Tetragonal NiNb2Se6 from first principles

NiNb2Se6 was built from MgNb2O6 (P42/mnm; itself made from MgTa2O6 by substitution) by replacing O by Se, then replacing Mg by Ni.

Method
Structure relaxed by PBE in the program VASP. Relaxed separately: the machine-learned potential PET-OMat-S.

Computing times, on virtual CPUs of a shared server
Method | k-points | One run
PBE (VASP) | 5×5×3 | 2 min on 4 CPUs
PET-OMat-S | n/a | under 1 s on 1 CPU
One run is the wall time to compute the 18-atom cell from scratch, at fixed geometry with those k-points, plus any analysis of its bands, orbitals and charges, which differs between methods.

A machine-learned potential finds that this structure, once disturbed, distorts and gains at least 32 meV per atom. The density of states is a broadened average over interpolated bands, and can be 20% or more from the value at the Fermi level itself. The properties listed below are for a state with no moment on Ni.

Structure
data_NiNb2Se6
_symmetry_space_group_name_H-M 'P42/mnm'
_symmetry_Int_Tables_number 136
_cell_length_a 6.064
_cell_length_b 6.064
_cell_length_c 10.93
_cell_angle_alpha 90
_cell_angle_beta 90
_cell_angle_gamma 90
loop_
_atom_site_label
_atom_site_fract_x
_atom_site_fract_y
_atom_site_fract_z
Se1 0.3078 0.3078 0.3325
Se2 0.2804 0.2804 0
Ni1 0 0 0
Nb1 0 0 0.3499

Stability
At 0 K, PET-OMat-S finds it unstable, with imaginary vibration at the zone centre (down to 31i cm⁻¹).

Properties
Method | Formation energy (eV/atom) | Volume per atom (Å³) | Density of states within 0.4 eV of E_F (states/eV per atom)
PBE | −0.477 | 22.33 | 0.61
PET-OMat-S | −0.464 | 22.34 | n/a

It has no band gap in PBE, and the states at the Fermi level are mainly Se p, Ni d and Nb d.